Relaxed structures: BaFeO3

In BaFeO3, every Ba atom was replaced by Ca, Sr or La. Each began in the structure of BaFeO3, and the atoms and the lattice relaxed within its symmetry.

BaFeO3 (Pm-3m), spin-polarized, relaxed in rVV10+U (our DFT code):
{"group": "Pm-3m", "cell": {"a": 4.016}, "sites": [["Ba", "1a", 0, 0, 0], ["Fe", "1b", 0.5, 0.5, 0.5], ["O", "3c", 0, 0.5, 0.5]]}

BaFeO3 (Pm-3m), spin-polarized, relaxed in BLYP (SIESTA):
{"group": "Pm-3m", "cell": {"a": 4.024}, "sites": [["Ba", "1a", 0, 0, 0], ["Fe", "1b", 0.5, 0.5, 0.5], ["O", "3c", 0, 0.5, 0.5]]}

CaFeO3 (Pm-3m), spin-polarized, unstable to distortion according to a learned potential, relaxed in rVV10+U (our DFT code):
{"group": "Pm-3m", "cell": {"a": 3.831}, "sites": [["Ca", "1a", 0, 0, 0], ["Fe", "1b", 0.5, 0.5, 0.5], ["O", "3c", 0, 0.5, 0.5]]}

CaFeO3 (Pm-3m), spin-polarized, unstable to distortion according to a learned potential, relaxed in r2SCAN+rVV10 (our DFT code):
{"group": "Pm-3m", "cell": {"a": 3.735}, "sites": [["Ca", "1a", 0, 0, 0], ["Fe", "1b", 0.5, 0.5, 0.5], ["O", "3c", 0, 0.5, 0.5]]}

SrFeO3 (Pm-3m), spin-polarized, relaxed in rVV10+U (our DFT code):
{"group": "Pm-3m", "cell": {"a": 3.903}, "sites": [["Fe", "1b", 0.5, 0.5, 0.5], ["O", "3c", 0, 0.5, 0.5], ["Sr", "1a", 0, 0, 0]]}

LaFeO3 (Pm-3m), spin-polarized, unstable to distortion according to a learned potential, relaxed in rVV10+U (our DFT code):
{"group": "Pm-3m", "cell": {"a": 3.978}, "sites": [["Fe", "1b", 0.5, 0.5, 0.5], ["La", "1a", 0, 0, 0], ["O", "3c", 0, 0.5, 0.5]]}

LaFeO3 (Pm-3m), spin-polarized, unstable to distortion according to a learned potential, relaxed in BLYP (SIESTA):
{"group": "Pm-3m", "cell": {"a": 3.938}, "sites": [["Fe", "1b", 0.5, 0.5, 0.5], ["La", "1a", 0, 0, 0], ["O", "3c", 0, 0.5, 0.5]]}

CaFeO3 (Pm-3m), held on the lattice of BaFeO3, spin-polarized, relaxed in r2SCAN (our DFT code):
{"group": "Pm-3m", "cell": {"a": 3.939}, "sites": [["Ca", "1a", 0, 0, 0], ["Fe", "1b", 0.5, 0.5, 0.5], ["O", "3c", 0, 0.5, 0.5]]}

CaFeO3 (Pm-3m), held on the lattice of BaFeO3, spin-polarized, relaxed in PBEsol (VASP):
{"group": "Pm-3m", "cell": {"a": 3.89}, "sites": [["Ca", "1a", 0, 0, 0], ["Fe", "1b", 0.5, 0.5, 0.5], ["O", "3c", 0, 0.5, 0.5]]}

CaFeO3 (Pm-3m), held on the lattice of BaFeO3, spin-polarized, relaxed in rVV10+U (our DFT code):
{"group": "Pm-3m", "cell": {"a": 4.016}, "sites": [["Ca", "1a", 0, 0, 0], ["Fe", "1b", 0.5, 0.5, 0.5], ["O", "3c", 0, 0.5, 0.5]]}

CaFeO3 (Pm-3m), held on the lattice of BaFeO3, spin-polarized, relaxed in r2SCAN+rVV10 (our DFT code):
{"group": "Pm-3m", "cell": {"a": 3.925}, "sites": [["Ca", "1a", 0, 0, 0], ["Fe", "1b", 0.5, 0.5, 0.5], ["O", "3c", 0, 0.5, 0.5]]}

CaFeO3 (Pm-3m), held on the lattice of BaFeO3, spin-polarized, relaxed in HSE06 (our DFT code):
{"group": "Pm-3m", "cell": {"a": 3.939}, "sites": [["Ca", "1a", 0, 0, 0], ["Fe", "1b", 0.5, 0.5, 0.5], ["O", "3c", 0, 0.5, 0.5]]}
